Relaxed structures: NbC

Films of NbC were cut with (001) or (110) faces. Each has the bulk's composition, and bare surfaces. The in-plane lattice was held at the bulk's, and all atoms relaxed.

The (110) surface of NbC (Fm-3m), 12.6 Å film, relaxed in PBEsol (VASP):
16
Lattice="3.1452 0 0 0 4.448 0 0 0 23.9995" pbc="T T F"
C 1.573 0 6.503
Nb 1.573 2.224 6.685
Nb 0 0 8.007
C 0 2.224 8.044
C 1.573 0 9.656
Nb 1.573 2.224 9.655
Nb 0 0 11.212
C 0 2.224 11.207
C 1.573 0 12.792
Nb 1.573 2.224 12.787
Nb 0 0 14.344
C 0 2.224 14.344
C 1.573 0 15.955
Nb 1.573 2.224 15.992
Nb 0 0 17.314
C 0 2.224 17.496
